Relaxed structures: SnWO5

Hydrostatic pressure was applied to SnWO5. The atoms and the lattice relaxed at each pressure.

SnWO5 (I4mm), at 1.5 GPa, relaxed in PBE (GPAW):
{"group": "I4mm", "cell": {"a": 5.317, "c": 9.251}, "sites": [["O", "2a", 0, 0, 0.9913], ["O", "8c", 0.2409, 0.2409, 0.7506], ["Sn", "2a", 0, 0, 0.2085], ["W", "2a", 0, 0, 0.7978]]}

SnWO5 (I4mm), at 3 GPa, relaxed in PBE (GPAW):
{"group": "I4mm", "cell": {"a": 5.309, "c": 9.151}, "sites": [["O", "2a", 0, 0, 0.992], ["O", "8c", 0.2409, 0.2409, 0.7501], ["Sn", "2a", 0, 0, 0.2103], ["W", "2a", 0, 0, 0.7972]]}

SnWO5 (I4mm), at 6 GPa, relaxed in PBE (GPAW):
{"group": "I4mm", "cell": {"a": 5.298, "c": 8.942}, "sites": [["O", "2a", 0, 0, 0.9934], ["O", "8c", 0.241, 0.241, 0.7491], ["Sn", "2a", 0, 0, 0.2147], ["W", "2a", 0, 0, 0.7956]]}
